Relaxed structures: Pb2HfTiO6

Biaxial strain was applied to Pb2HfTiO6 in the (100) plane. Positive strain is tensile. Indices refer to the conventional cell of the ordered crystal (P4mm). On the tetragonal axes of the simpler crystal in which Ti and Hf aren't told apart, (100) is of the type {110}. The atoms and the rest of the lattice relaxed, so that the only stress is the imposed one.

Pb2HfTiO6 (P4mm), relaxed in PBEsol+U (our DFT code):
{"group": "P4mm", "cell": {"a": 5.644, "c": 4.204}, "sites": [["Hf", "1b", 0.5, 0.5, 0.5616], ["O", "1a", 0, 0, 0.1231], ["O", "1b", 0.5, 0.5, 0.0896], ["O", "4d", 0.2429, 0.2429, 0.6297], ["Pb", "2c", 0, 0.5, 0], ["Ti", "1a", 0, 0, 0.5459]]}

Pb2HfTiO6 (P4mm), relaxed in r2SCAN (our DFT code):
{"group": "P4mm", "cell": {"a": 5.646, "c": 4.255}, "sites": [["Hf", "1b", 0.5, 0.5, 0.558], ["O", "1a", 0, 0, 0.1311], ["O", "1b", 0.5, 0.5, 0.0926], ["O", "4d", 0.2426, 0.2426, 0.6313], ["Pb", "2c", 0, 0.5, 0.9951], ["Ti", "1a", 0, 0, 0.5419]]}

Pb2HfTiO6 (P4mm), -1.5% biaxial strain in the (100) plane, relaxed in PBE (VASP) (doubtful):
{"group": "Pmm2", "cell": {"a": 5.6, "b": 5.74, "c": 4.233}, "sites": [["Hf", "1d", 0.5, 0.5, 0.4362], ["O", "1a", 0, 0, 0.8744], ["O", "1d", 0.5, 0.5, 0.9079], ["O", "4i", 0.2432, 0.2427, 0.373], ["Pb", "1b", 0, 0.5, 0.9961], ["Pb", "1c", 0.5, 0, 0.9977], ["Ti", "1a", 0, 0, 0.4567]]}

Pb2HfTiO6 (P4mm), -1.5% biaxial strain in the (100) plane, relaxed in PBEsol+U (our DFT code):
{"group": "Pmm2", "cell": {"a": 5.559, "b": 5.703, "c": 4.141}, "sites": [["Hf", "1d", 0.5, 0.5, 0.4352], ["O", "1a", 0, 0, 0.8833], ["O", "1d", 0.5, 0.5, 0.9132], ["O", "4i", 0.2431, 0.2425, 0.3729], ["Pb", "1b", 0, 0.5, 0.9926], ["Pb", "1c", 0.5, 0, 0.9936], ["Ti", "1a", 0, 0, 0.4515]]}

Pb2HfTiO6 (P4mm), -1.5% biaxial strain in the (100) plane, relaxed in r2SCAN (our DFT code):
{"group": "Pmm2", "cell": {"a": 5.561, "b": 5.702, "c": 4.192}, "sites": [["Hf", "1d", 0.5, 0.5, 0.4384], ["O", "1a", 0, 0, 0.8754], ["O", "1d", 0.5, 0.5, 0.9109], ["O", "4i", 0.2427, 0.2421, 0.3708], ["Pb", "1b", 0, 0.5, 0.9976], ["Pb", "1c", 0.5, 0, 0.999], ["Ti", "1a", 0, 0, 0.4563]]}

Pb2HfTiO6 (P4mm), -0.75% biaxial strain in the (100) plane, relaxed in PBE (VASP) (doubtful):
{"group": "Pmm2", "cell": {"a": 5.642, "b": 5.712, "c": 4.266}, "sites": [["Hf", "1d", 0.5, 0.5, 0.4383], ["O", "1a", 0, 0, 0.8711], ["O", "1d", 0.5, 0.5, 0.9061], ["O", "4i", 0.2432, 0.243, 0.3718], ["Pb", "1b", 0, 0.5, 0.0001], ["Pb", "1c", 0.5, 0, 0.0009], ["Ti", "1a", 0, 0, 0.4575]]}

Pb2HfTiO6 (P4mm), -0.75% biaxial strain in the (100) plane, relaxed in PBEsol+U (our DFT code):
{"group": "Pmm2", "cell": {"a": 5.602, "b": 5.673, "c": 4.173}, "sites": [["Hf", "1d", 0.5, 0.5, 0.4368], ["O", "1a", 0, 0, 0.8801], ["O", "1d", 0.5, 0.5, 0.9119], ["O", "4i", 0.243, 0.2427, 0.3715], ["Pb", "1b", 0, 0.5, 0.9963], ["Pb", "1c", 0.5, 0, 0.9968], ["Ti", "1a", 0, 0, 0.4529]]}

Pb2HfTiO6 (P4mm), -0.75% biaxial strain in the (100) plane, relaxed in r2SCAN (our DFT code):
{"group": "Pmm2", "cell": {"a": 5.604, "b": 5.673, "c": 4.223}, "sites": [["Hf", "1d", 0.5, 0.5, 0.4401], ["O", "1a", 0, 0, 0.8721], ["O", "1d", 0.5, 0.5, 0.9093], ["O", "4i", 0.2426, 0.2424, 0.3697], ["Pb", "1b", 0, 0.5, 0.0013], ["Pb", "1c", 0.5, 0, 0.002], ["Ti", "1a", 0, 0, 0.4572]]}

Pb2HfTiO6 (P4mm), +0.75% biaxial strain in the (100) plane, relaxed in PBE (VASP) (doubtful):
{"group": "Pmm2", "cell": {"a": 5.659, "b": 5.728, "c": 4.33}, "sites": [["Hf", "1d", 0.5, 0.5, 0.5575], ["O", "1a", 0, 0, 0.1357], ["O", "1d", 0.5, 0.5, 0.0983], ["O", "4i", 0.2434, 0.2432, 0.6304], ["Pb", "1b", 0, 0.5, 0.9927], ["Pb", "1c", 0.5, 0, 0.992], ["Ti", "1a", 0, 0, 0.5412]]}

Pb2HfTiO6 (P4mm), +0.75% biaxial strain in the (100) plane, relaxed in PBEsol+U (our DFT code):
{"group": "Pmm2", "cell": {"a": 5.616, "b": 5.686, "c": 4.236}, "sites": [["Hf", "1d", 0.5, 0.5, 0.5598], ["O", "1a", 0, 0, 0.1264], ["O", "1d", 0.5, 0.5, 0.0914], ["O", "4i", 0.2431, 0.2429, 0.6308], ["Pb", "1b", 0, 0.5, 0.9969], ["Pb", "1c", 0.5, 0, 0.9964], ["Ti", "1a", 0, 0, 0.5448]]}

Pb2HfTiO6 (P4mm), +0.75% biaxial strain in the (100) plane, relaxed in r2SCAN (our DFT code):
{"group": "Pmm2", "cell": {"a": 5.62, "b": 5.688, "c": 4.287}, "sites": [["Hf", "1d", 0.5, 0.5, 0.5561], ["O", "1a", 0, 0, 0.1344], ["O", "1d", 0.5, 0.5, 0.0947], ["O", "4i", 0.2428, 0.2426, 0.6323], ["Pb", "1b", 0, 0.5, 0.9921], ["Pb", "1c", 0.5, 0, 0.9914], ["Ti", "1a", 0, 0, 0.5412]]}

Pb2HfTiO6 (P4mm), +1.5% biaxial strain in the (100) plane, relaxed in PBE (VASP) (doubtful):
{"group": "Pmm2", "cell": {"a": 5.635, "b": 5.77, "c": 4.362}, "sites": [["Hf", "1d", 0.5, 0.5, 0.5555], ["O", "1a", 0, 0, 0.139], ["O", "1d", 0.5, 0.5, 0.1008], ["O", "4i", 0.2437, 0.2432, 0.6314], ["Pb", "1b", 0, 0.5, 0.9895], ["Pb", "1c", 0.5, 0, 0.9881], ["Ti", "1a", 0, 0, 0.5406]]}

Pb2HfTiO6 (P4mm), +1.5% biaxial strain in the (100) plane, relaxed in PBEsol+U (our DFT code):
{"group": "Pmm2", "cell": {"a": 5.59, "b": 5.729, "c": 4.268}, "sites": [["Hf", "1d", 0.5, 0.5, 0.5581], ["O", "1a", 0, 0, 0.1297], ["O", "1d", 0.5, 0.5, 0.0934], ["O", "4i", 0.2433, 0.2428, 0.6319], ["Pb", "1b", 0, 0.5, 0.9938], ["Pb", "1c", 0.5, 0, 0.9928], ["Ti", "1a", 0, 0, 0.5438]]}

Pb2HfTiO6 (P4mm), +1.5% biaxial strain in the (100) plane, relaxed in r2SCAN (our DFT code):
{"group": "Pmm2", "cell": {"a": 5.595, "b": 5.731, "c": 4.319}, "sites": [["Hf", "1d", 0.5, 0.5, 0.5543], ["O", "1a", 0, 0, 0.1377], ["O", "1d", 0.5, 0.5, 0.0969], ["O", "4i", 0.2431, 0.2425, 0.6331], ["Pb", "1b", 0, 0.5, 0.9891], ["Pb", "1c", 0.5, 0, 0.9878], ["Ti", "1a", 0, 0, 0.5406]]}

Pb2HfTiO6 (P4mm), +1.5% biaxial strain in the (100) plane, other dimensions held, relaxed in PBE (VASP) (doubtful):
{"group": "Pmm2", "cell": {"a": 5.685, "b": 5.77, "c": 4.362}, "sites": [["Hf", "1d", 0.5, 0.5, 0.5564], ["O", "1a", 0, 0, 0.1404], ["O", "1d", 0.5, 0.5, 0.1018], ["O", "4i", 0.2437, 0.2434, 0.6315], ["Pb", "1b", 0, 0.5, 0.987], ["Pb", "1c", 0.5, 0, 0.9861], ["Ti", "1a", 0, 0, 0.5414]]}

Pb2HfTiO6 (P4mm), +1.5% biaxial strain in the (100) plane, other dimensions held, relaxed in PBEsol+U (our DFT code):
{"group": "Pmm2", "cell": {"a": 5.644, "b": 5.729, "c": 4.268}, "sites": [["Hf", "1d", 0.5, 0.5, 0.5593], ["O", "1a", 0, 0, 0.1311], ["O", "1d", 0.5, 0.5, 0.0944], ["O", "4i", 0.2433, 0.243, 0.632], ["Pb", "1b", 0, 0.5, 0.9912], ["Pb", "1c", 0.5, 0, 0.9906], ["Ti", "1a", 0, 0, 0.5444]]}

Pb2HfTiO6 (P4mm), +1.5% biaxial strain in the (100) plane, other dimensions held, relaxed in r2SCAN (our DFT code):
{"group": "Pmm2", "cell": {"a": 5.646, "b": 5.731, "c": 4.319}, "sites": [["Hf", "1d", 0.5, 0.5, 0.5553], ["O", "1a", 0, 0, 0.1391], ["O", "1d", 0.5, 0.5, 0.0979], ["O", "4i", 0.243, 0.2427, 0.6332], ["Pb", "1b", 0, 0.5, 0.9867], ["Pb", "1c", 0.5, 0, 0.9859], ["Ti", "1a", 0, 0, 0.5413]]}
